Relaxed structures from a DFT study of Sn on Si's site in SiO2 (P3221)

They can include metastable forms and reference structures, such as a clean host or a free molecule. Learned potentials proposed many of the starting structures, and made any amorphous part.

A periodic cell (O108Si53Sn, charge -1, atomic moments summing to 0.7 μB), relaxed in r2SCAN:
162
Lattice="7.3794 -4.2605 -10.8317 0 8.521 -10.8317 7.3794 4.2605 10.8317" pbc="T T T"
O 5.691 3.55 -16.907
O 8.075 5.306 -16.838
Si 6.262 2.186 -16.281
O 7.713 2.4 -15.628
O 7.71 6.462 -14.603
Si 8.724 1.959 -14.452
Si 11.109 6.244 -14.474
Si 6.15 6.422 -14.235
O 8.191 0.588 -13.78
O 10.622 4.882 -13.768
O 5.709 4.978 -13.678
O 8.748 3.102 -13.301
O 11.19 7.39 -13.324
O 6.014 7.567 -13.096
Si 7.241 -0.02 -12.627
Si 9.668 4.247 -12.636
Si 4.759 4.258 -12.589
O 6.29 1.117 -11.985
O 8.724 5.374 -11.979
O 3.768 5.339 -11.929
O 8.178 -0.629 -11.46
O 10.594 3.631 -11.459
O 3.212 7.844 -11.473
O 8.116 7.888 -11.487
O 13.082 7.852 -11.504
O 5.701 3.62 -11.442
Si 6.226 2.233 -10.818
Si 3.723 6.484 -10.78
Si 8.656 6.512 -10.84
O 7.691 2.452 -10.186
O 5.203 6.701 -10.178
O 10.121 6.763 -10.207
O 10.153 1.72 -9.678
O 5.218 1.75 -9.652
O 7.674 6.004 -9.665
O 12.59 6.008 -9.69
O 7.751 -2.47 -9.628
O 2.735 5.96 -9.621
Si 6.278 -2.248 -9.004
Si 3.765 2.002 -9
Si 8.701 1.969 -9.022
Si 1.236 6.121 -9.028
Si 6.217 6.241 -9.013
Si 11.138 6.276 -9.047
O 3.611 8.94 -8.715
O 10.638 4.896 -8.38
O 13.131 9.144 -8.378
O 8.155 9.162 -8.442
O 8.194 0.604 -8.336
O 5.712 4.862 -8.35
O 8.769 3.119 -7.89
O 6.33 7.365 -7.864
O 11.214 7.424 -7.912
O 6.305 -1.125 -7.843
O 3.823 3.126 -7.843
O 1.129 7.098 -7.782
Si 7.255 8.523 -7.251
Sn 2.067 8.791 -7.317
Si 7.232 0.015 -7.173
Si 4.738 4.29 -7.191
Si 9.706 4.25 -7.231
Si 12.192 8.512 -7.222
O 11.193 1.086 -6.595
O 6.277 1.189 -6.6
O 13.668 5.318 -6.609
O 3.806 5.448 -6.589
O 8.777 5.393 -6.581
O 6.325 9.653 -6.588
O 11.294 9.669 -6.542
O 0.811 3.62 -6.081
O 10.631 3.599 -6.077
O 8.228 7.912 -6.104
O 3.3 -0.617 -6.02
O 8.12 -0.546 -5.952
O 5.656 3.666 -6.012
O 3.229 7.988 -5.9
Si 3.807 -2.004 -5.374
Si 11.132 2.207 -5.432
Si 1.331 2.263 -5.391
Si 6.208 2.281 -5.408
Si 8.728 6.531 -5.436
Si 3.753 6.581 -5.414
Si 8.506 -1.928 -5.177
O 10.085 -1.805 -4.797
O 12.584 2.449 -4.772
O 7.671 2.527 -4.771
O 5.266 6.743 -4.833
O 10.191 6.747 -4.793
O 5.242 -1.735 -4.69
O 2.774 2.52 -4.718
O 10.115 1.718 -4.272
O 7.728 6.038 -4.268
O 12.639 5.953 -4.269
O 5.194 10.276 -4.28
O 5.228 1.739 -4.242
O 2.822 5.974 -4.211
O 10.143 10.27 -4.247
Si 6.243 6.243 -3.668
Si 3.784 1.99 -3.568
Si 8.666 1.988 -3.614
Si 13.605 1.984 -3.608
Si 11.192 6.238 -3.627
Si 8.679 10.506 -3.608
O 5.708 4.853 -3.053
O 8.094 0.63 -2.965
O 13.102 0.596 -2.968
O 10.643 4.874 -2.962
O 8.163 9.121 -2.962
O 3.236 0.609 -2.944
O 6.297 7.329 -2.47
O 11.269 7.37 -2.477
O 8.73 11.638 -2.458
O 3.907 3.083 -2.381
O 8.788 3.101 -2.447
O 13.671 3.108 -2.447
Si 2.296 -0.022 -1.787
Si 12.149 -0.027 -1.822
Si 7.165 0.072 -1.76
Si 9.719 4.243 -1.796
Si 4.822 4.293 -1.827
Si 7.214 8.48 -1.819
O 3.86 5.424 -1.198
O 6.235 9.6 -1.2
O 1.375 1.131 -1.14
O 11.243 1.127 -1.15
O 6.379 1.317 -1.127
O 8.778 5.376 -1.143
O 5.85 3.822 -0.669
O 10.664 3.624 -0.637
O 8.138 7.862 -0.645
Si 1.371 2.265 0.015
Si 11.206 2.251 0.012
Si 6.376 2.457 0.007
Si 3.767 6.513 -0.007
Si 8.671 6.495 0.019
Si 6.217 10.724 -0.037
O 2.856 2.509 0.593
O 12.675 2.494 0.632
O 7.863 2.635 0.613
O 7.695 10.9 0.561
O 10.124 6.743 0.673
O 5.218 6.766 0.652
O 10.237 1.756 1.212
O 5.412 2.022 1.2
O 7.659 5.974 1.17
Si 3.891 1.941 1.733
Si 8.761 2.02 1.812
Si 6.194 6.197 1.81
O 8.076 8.928 2.308
O 5.637 4.802 2.389
O 10.642 4.872 2.476
O 3.813 3.008 2.98
O 8.813 3.083 3.027
O 6.257 7.239 3.045
Si 4.73 4.184 3.584
Si 7.213 8.428 3.58
Si 9.733 4.248 3.654
O 8.793 5.381 4.3
O 5.706 3.626 4.749
Si 6.217 2.243 5.403
O 7.669 2.482 6.066
O 7.689 6.029 6.589

A periodic cell (O48Si23Sn, charge -2), relaxed in r2SCAN:
72
Lattice="-4.9196 -8.521 0 -9.8392 0 0 0 0 -10.8317" pbc="T T T"
Si -6.053 -2.118 -10.828
Si -10.959 -1.961 -10.777
Si -13.268 -6.319 -10.617
O -11.897 -5.271 -10.419
O -4.599 -1.89 -10.151
O -9.477 -1.79 -10.199
O -7.155 -5.922 -10.09
O -9.641 -6.715 -9.773
O -7.076 -2.641 -9.7
O -4.702 -6.682 -9.619
O -2.104 -2.438 -9.59
O -12.267 -7.375 -9.528
Si -11.132 -6.232 -9.346
Si -6.105 -6.43 -8.955
Si -8.518 -2.351 -8.999
Si -3.585 -2.309 -8.97
O -9.139 -3.783 -8.508
O -6.684 -7.805 -8.318
O -4.062 -3.675 -8.264
O -10.97 -5.498 -7.89
O -6.043 -5.316 -7.772
O -8.441 -1.378 -7.766
O -3.537 -1.164 -7.835
Sn -11.865 -8.513 -7.385
Si -9.999 -4.361 -7.272
Si -2.603 -0.036 -7.171
Si -5.066 -4.214 -7.104
O -13.367 -7.243 -6.723
O -10.889 -3.218 -6.551
O -5.953 -3.001 -6.512
O -8.497 -7.521 -6.417
O -9.006 -4.968 -6.145
O -1.618 -0.701 -6.077
O -4.194 -4.836 -5.894
Si -13.431 -6.301 -5.467
Si -8.512 -6.294 -5.376
Si -10.903 -2.064 -5.414
O -6.724 -0.649 -5.405
Si -6.067 -2.06 -5.172
O -7.025 -6.092 -4.796
O -11.982 -6.049 -4.763
O -9.442 -1.827 -4.793
O -4.551 -1.942 -4.604
O -4.562 -6.864 -4.274
O -9.498 -6.643 -4.153
O -2.045 -2.526 -4.205
O -7.027 -2.837 -4.098
Si -6 -6.572 -3.636
Si -10.999 -6.492 -3.572
Si -8.468 -2.306 -3.592
Si -3.484 -2.358 -3.49
O -6.538 -7.936 -2.952
O -9.14 -3.611 -2.934
O -11.39 -7.864 -2.845
O -3.924 -3.735 -2.791
O -5.945 -5.416 -2.526
O -8.375 -1.118 -2.494
O -11.015 -5.331 -2.445
O -3.435 -1.182 -2.369
Si -7.462 -8.508 -1.76
Si -10.075 -4.216 -1.78
Si -7.457 -0.005 -1.753
Si -4.992 -4.372 -1.743
O -8.383 -7.328 -1.161
O -5.961 -3.203 -1.182
O -10.963 -3.027 -1.157
O -13.265 -7.379 -1.073
O -9.077 -4.842 -0.676
O -6.521 -0.742 -0.667
O -1.631 -0.551 -0.552
O -4.248 -5.05 -0.54
Si -8.543 -6.203 -0.005

A periodic cell (O108Si53Sn, charge -2), relaxed in r2SCAN:
162
Lattice="7.3794 -4.2605 -10.8317 0 8.521 -10.8317 7.3794 4.2605 10.8317" pbc="T T T"
O 8.74 5.588 -17.553
O 5.747 3.607 -16.904
Si 6.299 2.22 -16.284
O 7.741 2.375 -15.605
O 7.715 6.019 -15.098
Si 6.269 6.244 -14.456
Si 8.723 1.883 -14.414
Si 11.117 6.307 -14.44
O 5.751 4.857 -13.806
O 8.073 0.586 -13.724
O 10.655 4.945 -13.728
O 8.823 3.08 -13.319
O 6.312 7.368 -13.288
O 11.168 7.439 -13.276
Si 4.816 4.228 -12.651
Si 7.165 -0.067 -12.557
Si 9.689 4.257 -12.65
O 3.857 5.346 -12.017
O 8.709 5.371 -11.998
O 6.199 1.094 -11.949
O 3.291 7.829 -11.56
O 5.739 3.622 -11.472
O 10.605 3.67 -11.45
O 8.153 7.887 -11.47
O 13.07 7.9 -11.483
O 8.055 -0.696 -11.422
Si 3.754 6.47 -10.854
Si 6.215 2.228 -10.81
Si 8.665 6.493 -10.837
O 7.691 2.437 -10.197
O 5.211 6.712 -10.187
O 10.123 6.744 -10.191
O 7.603 -2.354 -9.686
O 10.174 1.798 -9.654
O 2.735 5.941 -9.73
O 7.668 5.992 -9.666
O 12.595 6.024 -9.682
O 5.216 1.813 -9.608
Si 6.21 -2.181 -8.988
Si 3.75 2.042 -8.987
Si 8.702 1.967 -9.027
Si 1.286 6.208 -9.028
Si 6.209 6.236 -9.015
Si 11.145 6.262 -9.033
O 10.623 4.877 -8.393
O 8.149 9.137 -8.364
O 13.039 9.202 -8.379
O 8.2 0.6 -8.344
O 5.681 4.871 -8.344
O 8.739 3.118 -7.881
O 6.322 7.351 -7.854
O 11.228 7.377 -7.867
O 6.247 -1.087 -7.788
O 3.786 3.158 -7.82
O 1.329 7.212 -7.819
Sn 2.842 8.573 -7.406
Si 7.228 0.032 -7.174
Si 9.688 4.246 -7.239
Si 4.713 4.316 -7.168
Si 7.231 8.499 -7.196
Si 12.177 8.515 -7.21
O 11.197 1.114 -6.611
O 6.296 1.243 -6.63
O 8.764 5.389 -6.577
O 13.692 5.371 -6.632
O 3.797 5.477 -6.545
O 6.303 9.621 -6.52
O 11.209 9.61 -6.515
O 3.255 -0.641 -6.066
O 0.81 3.632 -6.098
O 10.631 3.619 -6.087
O 8.194 7.886 -6.051
O 5.652 3.694 -6.001
O 8.1 -0.508 -5.93
Si 8.687 -1.977 -5.479
Si 3.77 -2.014 -5.392
Si 11.149 2.232 -5.448
Si 1.31 2.266 -5.41
Si 6.22 2.303 -5.42
Si 8.725 6.508 -5.412
O 3.007 7.848 -5.447
Si 3.698 6.457 -5.227
O 5.228 -1.776 -4.757
O 10.133 -1.706 -4.77
O 2.783 2.479 -4.795
O 7.685 2.53 -4.778
O 12.61 2.461 -4.815
O 10.196 6.744 -4.8
O 5.245 6.625 -4.736
O 5.243 1.746 -4.261
O 10.145 1.765 -4.269
O 12.646 5.976 -4.3
O 7.751 6.011 -4.225
O 10.13 10.319 -4.222
O 5.221 10.355 -4.219
O 2.806 5.67 -4.098
Si 3.784 1.998 -3.617
Si 8.688 2.007 -3.624
Si 13.592 2.006 -3.61
Si 6.278 6.21 -3.59
Si 11.203 6.225 -3.643
Si 8.666 10.585 -3.596
O 3.275 0.61 -2.988
O 8.18 0.63 -2.963
O 13.082 0.606 -2.992
O 10.641 4.858 -2.993
O 8.147 9.197 -2.957
O 5.811 4.826 -2.925
O 3.87 3.133 -2.477
O 8.755 3.13 -2.459
O 11.276 7.335 -2.472
O 6.333 7.363 -2.456
O 8.714 11.723 -2.456
O 13.567 3.116 -2.449
Si 2.33 0.042 -1.791
Si 7.238 -0.005 -1.815
Si 12.147 0.023 -1.807
Si 4.781 4.274 -1.803
Si 9.686 4.281 -1.822
Si 7.221 8.537 -1.809
O 6.312 1.153 -1.184
O 11.253 1.196 -1.155
O 3.892 5.486 -1.219
O 8.77 5.452 -1.199
O 6.245 9.651 -1.18
O 1.504 1.241 -1.142
O 5.735 3.675 -0.645
O 10.573 3.669 -0.623
O 8.165 7.929 -0.644
Si 6.215 2.274 -0.023
Si 11.13 2.298 0.021
Si 3.776 6.543 -0.012
Si 8.687 6.546 -0.006
Si 6.226 10.779 -0.015
Si 1.495 2.278 0.158
O 2.9 3.279 0.333
O 5.238 6.79 0.63
O 7.692 10.971 0.588
O 7.657 2.493 0.661
O 12.523 2.604 0.734
O 10.139 6.773 0.655
O 10.104 1.738 1.142
O 5.141 1.821 1.082
O 7.68 6.008 1.141
O 2.49 1.211 1.261
Si 3.636 2.331 1.442
Si 8.667 1.99 1.812
Si 6.218 6.238 1.789
O 8.111 9.007 2.309
O 5.667 4.843 2.38
O 10.604 4.913 2.475
O 3.777 3.106 2.877
O 8.756 3.115 2.968
O 6.281 7.3 3.004
Si 4.724 4.22 3.543
Si 9.685 4.255 3.627
Si 7.242 8.481 3.558
O 8.729 5.369 4.289
O 5.681 3.606 4.694
Si 6.211 2.269 5.419
O 7.675 2.542 6.047
O 7.689 6.067 6.603

A periodic cell (O48Si23Sn, charge -2), relaxed in r2SCAN:
72
Lattice="-4.9196 -8.521 0 -9.8392 0 0 0 0 -10.8317" pbc="T T T"
Si -13.322 -6.168 -10.79
Si -6.154 -2.07 -10.768
Si -10.954 -2.043 -10.813
O -11.865 -5.887 -10.186
O -6.95 -5.894 -10.185
O -4.662 -1.846 -10.201
O -9.523 -1.826 -10.116
O -9.414 -6.755 -9.752
O -2.18 -2.517 -9.701
O -4.523 -6.583 -9.62
O -7.117 -2.571 -9.575
Si -10.858 -6.52 -9.021
Si -5.985 -6.366 -8.971
O -9.243 -4.207 -9.01
Si -8.647 -2.677 -9.005
Si -3.62 -2.243 -9.036
O -11.32 -7.973 -8.621
O -6.523 -7.771 -8.384
O -4.079 -3.585 -8.284
O -3.523 -1.026 -7.995
O -10.81 -5.528 -7.756
O -5.99 -5.247 -7.801
Sn -8.032 -0.11 -7.595
Si -9.847 -4.199 -7.368
O -8.961 -2.625 -7.403
Si -7.465 -8.491 -7.282
Si -5.082 -4.089 -7.111
O -13.569 -6.881 -6.775
O -6.001 -2.869 -6.62
O -8.374 -7.411 -6.532
O -11.067 -3.388 -6.504
O -8.88 -4.858 -6.187
O -1.618 -0.744 -6.225
O -6.805 -0.436 -5.914
O -4.264 -4.59 -5.807
Si -8.505 -6.218 -5.456
Si -11.039 -2.133 -5.502
Si -3.652 -6.063 -5.436
Si -6.174 -1.791 -5.409
O -9.63 -1.787 -4.782
O -7.077 -6.015 -4.714
O -12.036 -5.927 -4.742
O -4.702 -1.595 -4.724
O -9.561 -6.688 -4.315
O -2.249 -2.445 -4.293
O -4.576 -6.713 -4.248
O -7.104 -2.475 -4.245
Si -8.575 -2.216 -3.655
Si -11.014 -6.493 -3.647
Si -6.031 -6.529 -3.606
Si -3.683 -2.175 -3.626
O -6.503 -7.947 -2.992
O -9.08 -3.607 -3.016
O -11.497 -7.867 -2.935
O -4.232 -3.534 -2.949
O -8.516 -1.072 -2.495
O -10.911 -5.403 -2.446
O -5.957 -5.448 -2.404
O -3.525 -1.093 -2.425
Si -12.453 -8.512 -1.799
Si -7.439 -8.519 -1.806
Si -9.949 -4.269 -1.838
Si -5.074 -4.255 -1.78
O -8.277 -7.322 -1.16
O -13.314 -7.35 -1.078
O -10.885 -3.155 -1.147
O -6.088 -3.222 -1.077
O -8.902 -4.867 -0.786
O -4.032 -4.827 -0.684
O -6.643 -0.725 -0.674
O -1.594 -0.658 -0.658
Si -8.403 -6.181 -0.004

A periodic cell (O48Si23Sn, charge -1, atomic moments summing to 0.8 μB), relaxed in r2SCAN:
72
Lattice="-4.9196 -8.521 0 -9.8392 0 0 0 0 -10.8317" pbc="T T T"
Si -13.409 -6.226 -10.808
Si -6.135 -1.982 -10.774
O -11.903 -5.958 -10.294
O -9.508 -1.967 -10.336
O -6.962 -5.946 -10.198
O -4.657 -1.738 -10.173
O -9.403 -6.675 -9.698
O -2.186 -2.536 -9.735
O -4.523 -6.648 -9.569
O -7.114 -2.538 -9.611
Si -10.923 -6.618 -9.161
Si -8.644 -2.474 -9.057
Si -6.002 -6.402 -8.962
Si -3.612 -2.228 -9.045
O -11.383 -8.104 -8.844
O -9.157 -3.94 -8.567
O -6.523 -7.797 -8.344
O -4.126 -3.573 -8.326
O -3.46 -1.081 -7.932
O -10.962 -5.64 -7.846
O -6.025 -5.247 -7.824
O -8.896 -1.516 -7.814
Si -10.034 -4.435 -7.293
Sn -12.615 -8.499 -7.231
Si -7.431 -8.52 -7.223
Si -5.114 -4.087 -7.15
O -13.863 -7.006 -6.607
O -10.947 -3.273 -6.624
O -6.05 -2.887 -6.601
O -8.377 -7.434 -6.514
O -9.049 -4.946 -6.113
O -1.608 -0.725 -6.101
O -4.239 -4.576 -5.871
O -6.494 -0.431 -5.618
Si -10.927 -2.119 -5.483
Si -8.534 -6.292 -5.397
Si -3.737 -6.044 -5.375
Si -6.016 -1.908 -5.288
O -9.45 -1.873 -4.874
O -12.041 -5.99 -4.834
O -7.11 -5.986 -4.701
O -4.497 -1.843 -4.746
O -9.582 -6.786 -4.274
O -2.051 -2.576 -4.25
O -6.991 -2.566 -4.151
O -4.592 -6.546 -4.089
Si -11.059 -6.539 -3.67
Si -8.496 -2.295 -3.635
Si -3.503 -2.32 -3.586
Si -6.089 -6.44 -3.536
O -6.524 -7.88 -2.958
O -9.063 -3.664 -3.008
O -11.597 -7.872 -2.948
O -4.086 -3.653 -2.888
O -10.941 -5.427 -2.498
O -3.438 -1.159 -2.456
O -8.535 -1.131 -2.503
O -6.087 -5.337 -2.357
Si -10.002 -4.294 -1.86
Si -5.081 -4.228 -1.75
Si -7.611 0 -1.806
Si -2.532 -0.002 -1.805
O -8.357 -7.36 -1.16
O -10.999 -3.181 -1.246
O -13.451 -7.388 -1.109
O -6.018 -3.091 -1.117
O -9.004 -4.868 -0.724
O -6.679 -0.651 -0.664
O -4.142 -4.858 -0.602
O -1.607 -0.643 -0.648
Si -11.003 -2.079 -0.067
Si -8.415 -6.199 -0.029

A periodic cell (O48Si23Sn), relaxed in HSE06:
72
Lattice="-4.9196 -8.521 0 -9.8392 0 0 0 0 -10.8317" pbc="T T T"
Si -13.438 -6.245 -10.818
Si -6.11 -1.987 -10.804
O -11.952 -5.966 -10.259
O -9.533 -1.909 -10.288
O -7.007 -5.981 -10.189
O -4.656 -1.73 -10.165
O -9.466 -6.686 -9.702
O -2.188 -2.519 -9.719
O -4.552 -6.71 -9.595
O -7.1 -2.517 -9.636
Si -10.953 -6.537 -9.124
Si -8.61 -2.427 -9.075
Si -6.027 -6.448 -8.987
Si -3.617 -2.23 -9.04
O -11.437 -7.999 -8.669
O -9.122 -3.847 -8.505
O -6.535 -7.833 -8.345
O -4.129 -3.586 -8.344
O -3.49 -1.095 -7.91
O -10.963 -5.544 -7.84
O -5.998 -5.311 -7.838
O -8.745 -1.405 -7.841
Si -10.013 -4.371 -7.259
Sn -12.559 -8.519 -7.221
Si -7.463 -8.52 -7.221
Si -5.094 -4.148 -7.183
O -13.666 -7.112 -6.606
O -10.917 -3.207 -6.607
O -6.046 -2.976 -6.605
O -8.41 -7.423 -6.535
O -9.052 -4.934 -6.094
O -1.619 -0.687 -6.094
O -4.205 -4.672 -5.934
O -6.52 -0.521 -5.771
Si -10.948 -2.073 -5.455
Si -8.537 -6.29 -5.402
Si -3.691 -6.093 -5.368
Si -6.035 -1.984 -5.319
O -12.02 -6.007 -4.808
O -9.472 -1.812 -4.848
O -7.108 -6.004 -4.722
O -4.547 -1.839 -4.743
O -9.577 -6.793 -4.278
O -2.087 -2.542 -4.254
O -4.614 -6.614 -4.156
O -7.033 -2.556 -4.184
Si -11.03 -6.535 -3.639
Si -6.094 -6.46 -3.557
Si -8.519 -2.276 -3.624
Si -3.535 -2.301 -3.585
O -11.567 -7.889 -2.961
O -6.543 -7.879 -2.952
O -9.08 -3.643 -3.001
O -4.082 -3.654 -2.904
O -10.921 -5.428 -2.474
O -8.502 -1.131 -2.485
O -3.473 -1.145 -2.46
O -6.061 -5.342 -2.398
Si -9.993 -4.283 -1.841
Si -5.073 -4.237 -1.77
Si -7.576 0 -1.805
Si -2.555 0 -1.806
O -8.392 -7.374 -1.154
O -10.982 -3.178 -1.214
O -13.421 -7.388 -1.127
O -6.001 -3.09 -1.139
O -9.005 -4.868 -0.705
O -1.628 -0.643 -0.656
O -4.163 -4.877 -0.607
O -6.651 -0.633 -0.647
Si -11.014 -2.062 -0.054
Si -8.454 -6.221 -0.027

A periodic cell (O48Si23Sn, charge -1, net moment 1 μB), relaxed in HSE06:
72
Lattice="-4.9196 -8.521 0 -9.8392 0 0 0 0 -10.8317" pbc="T T T"
Si -6.129 -1.941 -10.746
O -11.907 -6.022 -10.283
O -6.96 -5.986 -10.228
O -9.531 -1.886 -10.248
O -4.643 -1.704 -10.18
O -9.391 -6.686 -9.732
O -2.194 -2.526 -9.744
O -4.53 -6.687 -9.623
O -7.106 -2.493 -9.593
Si -10.894 -6.656 -9.162
Si -3.617 -2.219 -9.054
Si -6.005 -6.458 -9.011
Si -8.611 -2.387 -9.005
O -11.252 -8.158 -8.79
O -9.123 -3.847 -8.516
O -6.503 -7.85 -8.373
O -4.13 -3.579 -8.369
O -10.901 -5.628 -7.887
O -5.983 -5.33 -7.861
O -3.478 -1.077 -7.94
O -8.731 -1.41 -7.765
Sn -12.692 -8.258 -7.315
Si -10.006 -4.426 -7.293
Si -5.063 -4.18 -7.195
Si -2.509 -0.011 -7.238
O -10.948 -3.294 -6.628
O -6.014 -3.039 -6.587
O -8.321 -7.409 -6.525
O -14.053 -7.43 -6.052
O -9.031 -4.947 -6.111
O -1.649 -0.77 -6.12
O -4.125 -4.769 -6.023
O -6.582 -0.514 -5.917
Si -10.991 -2.154 -5.482
Si -8.501 -6.284 -5.398
Si -6.079 -1.919 -5.41
Si -3.763 -6.145 -5.241
O -12.03 -6.059 -4.829
O -9.549 -1.895 -4.826
O -4.593 -1.769 -4.781
O -7.095 -5.97 -4.672
O -9.558 -6.799 -4.295
O -2.172 -2.618 -4.307
O -7.044 -2.507 -4.237
O -4.572 -6.245 -3.847
Si -11.02 -6.541 -3.668
Si -8.519 -2.27 -3.654
Si -3.6 -2.278 -3.634
Si -6.115 -6.35 -3.448
O -9.016 -3.645 -2.986
O -11.536 -7.881 -2.947
O -6.472 -7.833 -2.931
O -4.208 -3.574 -2.898
O -10.899 -5.405 -2.524
O -8.512 -1.107 -2.526
O -3.429 -1.111 -2.529
O -6.227 -5.268 -2.258
Si -9.965 -4.28 -1.859
Si -12.5 -8.517 -1.823
Si -7.435 -8.514 -1.833
Si -5.125 -4.204 -1.728
O -8.36 -7.365 -1.196
O -10.94 -3.169 -1.22
O -13.431 -7.388 -1.148
O -6.021 -3.071 -1.052
O -8.992 -4.873 -0.722
O -4.123 -4.876 -0.653
O -1.618 -0.654 -0.672
O -6.672 -0.627 -0.658
Si -8.41 -6.216 -0.062
Si -13.401 -6.242 -0.01
Si -10.99 -2.063 -0.048

A periodic cell (O48Si23Sn, charge -2), relaxed in HSE06:
72
Lattice="-4.9196 -8.521 0 -9.8392 0 0 0 0 -10.8317" pbc="T T T"
Si -10.954 -1.955 -10.782
O -11.931 -5.743 -10.368
O -6.993 -5.997 -10.194
O -4.641 -1.79 -10.228
O -9.538 -1.661 -10.108
O -9.486 -6.663 -9.816
O -7.115 -2.481 -9.674
O -2.174 -2.442 -9.663
O -4.534 -6.653 -9.638
Si -11.001 -6.502 -9.263
O -11.671 -7.891 -8.997
Si -5.989 -6.441 -9.002
Si -3.633 -2.193 -9.044
Si -8.542 -2.215 -8.935
O -9.13 -3.681 -8.509
O -6.517 -7.811 -8.341
O -4.141 -3.52 -8.295
O -3.553 -0.995 -7.979
O -10.88 -5.532 -7.95
O -5.98 -5.294 -7.863
O -8.442 -1.276 -7.691
Si -10.006 -4.332 -7.328
Si -7.478 -8.494 -7.241
Si -5.09 -4.151 -7.15
Sn -6.981 0.001 -7.027
O -11.008 -3.26 -6.652
O -13.392 -7.167 -6.634
O -8.406 -7.389 -6.542
O -6.059 -3.027 -6.518
O -9.021 -4.893 -6.168
O -1.693 -0.738 -6.13
O -4.192 -4.72 -5.943
Si -11.028 -2.134 -5.485
Si -8.527 -6.232 -5.432
Si -3.617 -6.16 -5.436
Si -6.212 -2.281 -5.073
O -7.366 -1.171 -4.904
O -7.074 -6.04 -4.773
O -9.623 -1.968 -4.81
O -12.019 -5.874 -4.727
O -4.735 -1.772 -4.645
O -2.264 -2.573 -4.354
O -9.56 -6.662 -4.276
O -4.588 -6.667 -4.228
O -6.96 -3.221 -3.983
Si -8.35 -2.219 -3.79
Si -6.054 -6.513 -3.62
Si -11.001 -6.392 -3.597
Si -3.637 -2.283 -3.592
O -6.526 -7.938 -3.023
O -9.109 -3.484 -2.985
O -11.479 -7.757 -2.915
O -4.152 -3.643 -2.911
O -8.388 -1.117 -2.545
O -6.037 -5.46 -2.403
O -10.884 -5.298 -2.426
O -3.455 -1.154 -2.449
Si -12.426 -8.505 -1.85
Si -7.447 -8.515 -1.834
Si -5.136 -4.273 -1.802
Si -9.916 -4.153 -1.825
O -8.342 -7.324 -1.232
O -13.358 -7.404 -1.111
O -6.066 -3.166 -1.121
O -10.873 -3.097 -1.069
O -4.185 -4.887 -0.665
O -8.905 -4.811 -0.74
O -6.539 -0.651 -0.748
O -1.63 -0.587 -0.638
Si -8.426 -6.188 -0.079
Si -13.396 -6.215 -0.016
Si -6.122 -2.003 -0.004

A periodic cell (O48Si23Sn, charge +1, net moment 1 μB), relaxed in HSE06:
72
Lattice="-4.9196 -8.521 0 -9.8392 0 0 0 0 -10.8317" pbc="T T T"
Si -13.408 -6.246 -10.801
Si -6.111 -1.988 -10.803
O -11.914 -5.976 -10.254
O -9.516 -1.91 -10.299
O -6.925 -6.035 -10.219
O -4.645 -1.749 -10.193
O -9.4 -6.667 -9.691
O -2.166 -2.509 -9.724
O -7.088 -2.495 -9.61
O -4.456 -6.771 -9.52
Si -10.882 -6.504 -9.129
Si -8.612 -2.461 -9.093
Si -3.602 -2.224 -9.064
Si -5.983 -6.489 -8.99
O -11.346 -7.989 -8.64
O -9.114 -3.865 -8.496
O -4.087 -3.59 -8.359
O -6.487 -7.866 -8.331
O -5.953 -5.338 -7.857
O -3.521 -1.073 -7.942
O -10.954 -5.542 -7.83
O -8.776 -1.444 -7.835
Sn -12.771 -8.378 -7.464
Si -7.485 -8.514 -7.236
Si -10.013 -4.362 -7.24
Si -5.041 -4.181 -7.216
O -8.414 -7.381 -6.581
O -10.933 -3.199 -6.615
O -6.021 -3.011 -6.639
O -13.759 -7.168 -6.457
O -9.057 -4.908 -6.064
O -1.701 -0.697 -6.079
O -4.171 -4.673 -5.943
O -6.55 -0.54 -5.928
Si -11.025 -2.082 -5.452
Si -8.529 -6.282 -5.41
Si -6.016 -2.053 -5.367
Si -3.686 -6.067 -5.291
O -12 -6 -4.791
O -9.58 -1.775 -4.805
O -7.099 -5.998 -4.726
O -4.59 -1.81 -4.73
O -9.568 -6.829 -4.304
O -2.163 -2.599 -4.272
O -7.131 -2.379 -4.286
O -4.603 -6.536 -4.066
Si -11 -6.541 -3.63
Si -3.577 -2.317 -3.562
Si -8.608 -2.223 -3.611
Si -6.115 -6.456 -3.531
O -11.577 -7.903 -2.987
O -6.554 -7.897 -2.978
O -9.037 -3.636 -3
O -4.161 -3.662 -2.898
O -10.855 -5.455 -2.456
O -3.492 -1.156 -2.456
O -8.531 -1.106 -2.46
O -6.125 -5.359 -2.35
Si -12.49 -8.512 -1.8
Si -9.94 -4.293 -1.83
Si -2.554 -0.013 -1.819
Si -5.118 -4.263 -1.735
O -8.382 -7.38 -1.163
O -10.949 -3.199 -1.216
O -13.402 -7.373 -1.117
O -6.044 -3.106 -1.123
O -8.939 -4.86 -0.695
O -1.614 -0.658 -0.683
O -4.195 -4.896 -0.568
O -6.647 -0.63 -0.645
Si -10.998 -2.069 -0.069
Si -8.394 -6.227 -0.04
